Relaxed structures: WB

Films of WB with (001) faces were cut to different thicknesses. Each has the bulk's composition, and bare surfaces. The in-plane lattice was held at the bulk's, and all atoms relaxed.

WB (Cmcm), relaxed in PBE (GPAW):
{"group": "Cmcm", "cell": {"a": 3.179, "b": 8.501, "c": 3.103}, "sites": [["B", "4c", 0, 0.439, 0.25], ["W", "4c", 0, 0.1447, 0.25]]}

The (001) surface of WB (Cmcm), 6.2 Å film, relaxed in PBE (GPAW):
8
Lattice="3.1792 0 0 -1.5896 4.2507 0 0 0 17.6542" pbc="T T F"
B 0 3.796 6.511
W 0 1.197 6.638
W 1.59 3.013 8.002
B 1.59 0.531 8.064
B 0 3.72 9.59
W 0 1.238 9.652
W 1.59 3.054 11.016
B 1.59 0.455 11.144

The (001) surface of WB (Cmcm), 7.8 Å film, relaxed in PBE (GPAW):
10
Lattice="3.1792 0 0 -1.5896 4.2507 0 0 0 19.2056" pbc="T T F"
B 0 3.798 6.51
W 0 1.18 6.627
W 1.59 3.005 7.992
B 1.59 0.518 8.064
W 0 1.231 9.603
B 0 3.733 9.603
B 1.59 0.518 11.142
W 1.59 3.005 11.213
W 0 1.18 12.579
B 0 3.798 12.695

The (001) surface of WB (Cmcm), 9.3 Å film, relaxed in PBE (GPAW):
12
Lattice="3.1792 0 0 -1.5896 4.2507 0 0 0 20.757" pbc="T T F"
B 0 3.815 6.513
W 0 1.208 6.634
W 1.59 3.022 8.007
B 1.59 0.528 8.055
W 0 1.243 9.593
B 0 3.725 9.604
B 1.59 0.526 11.154
W 1.59 3.008 11.164
B 0 3.723 12.702
W 0 1.229 12.75
W 1.59 3.043 14.123
B 1.59 0.436 14.244

The (001) surface of WB (Cmcm), 10.9 Å film, relaxed in PBE (GPAW):
14
Lattice="3.1792 0 0 -1.5896 4.2507 0 0 0 22.3084" pbc="T T F"
B 0 3.796 6.513
W 0 1.19 6.644
W 1.59 3.009 8.012
B 1.59 0.514 8.056
W 0 1.227 9.6
B 0 3.726 9.598
B 1.59 0.539 11.154
W 1.59 3.005 11.154
W 0 1.227 12.709
B 0 3.726 12.71
B 1.59 0.514 14.252
W 1.59 3.009 14.297
W 0 1.19 15.664
B 0 3.796 15.796
